Crystal record: Mg3SnGe2Si2N8 (P1)

This crystal was modelled from Mg2GeSiN4 (Pc; itself made from MgGeN2 by substitution) by replacing 25% of the Mg by Sn in an ordered pattern.

How was it computed?
The geometry is from PBE (VASP, 520 eV cutoff). Single-point runs followed with the hybrid PBE0@PBE (GPAW). Values from the machine-learned potential SevenNet-0 follow a separate relaxation.

Computing times, on virtual CPUs of a shared server
Method | k-points | One run
PBE (VASP) | 5×4×4 | not given
GLLB-SC (GPAW) | 5×4×4 | 2.8 min on 4 CPUs
PBE0@PBE (GPAW) | 3×2×3 | 3.6 min on 4 CPUs
SevenNet-0 | n/a | under 1 s on 1 CPU
One run is the wall time to compute the 16-atom cell from scratch, at fixed geometry with those k-points, plus any analysis of its bands, orbitals and charges, which differs between methods.

The PBE0@PBE k-mesh misses a band edge, which was reached by a step of 0.17 eV along the PBE bands.

Where are the atoms?
Triclinic, P1 (No. 1), with a = 5.333 Å, b = 5.478 Å, c = 6.664 Å, α = 91.2°, β = 90.1°, γ = 90.3°
N (0.472, 0.612, 0.909), (0.098, 0.400, 0.598), (0.097, 0.896, 0.387), (0.598, 0.111, 0.088), (0.640, 0.548, 0.342), (0.640, 0.043, 0.651), (0.171, 0.999, 0.847), (0.171, 0.398, 0.181)
Sn (0.035, 0.593, 0.894)
Mg (0.499, 0.914, 0.363), (0.499, 0.411, 0.626), (0.992, 0.077, 0.121)
Si (0.491, 0.939, 0.874), (0.491, 0.419, 0.127)
Ge (0.993, 0.074, 0.619), (0.992, 0.569, 0.373)

What is known of its stability?
At 0 K, SevenNet-0 finds no imaginary vibration in a supercell of 64 atoms.

What does the calculation predict?
Property | Method and value
Band gap (eV) | PBE gives 1.82, PBE0@PBE gives 3.35
Formation energy (eV/atom) | PBE gives −0.608, SevenNet-0 gives −0.661
Volume per atom (Å³) | PBE gives 12.17, SevenNet-0 gives 12.23
Bulk modulus (GPa) | SevenNet-0 gives 130

In PBE the gap is indirect; the valence edge is mainly N p.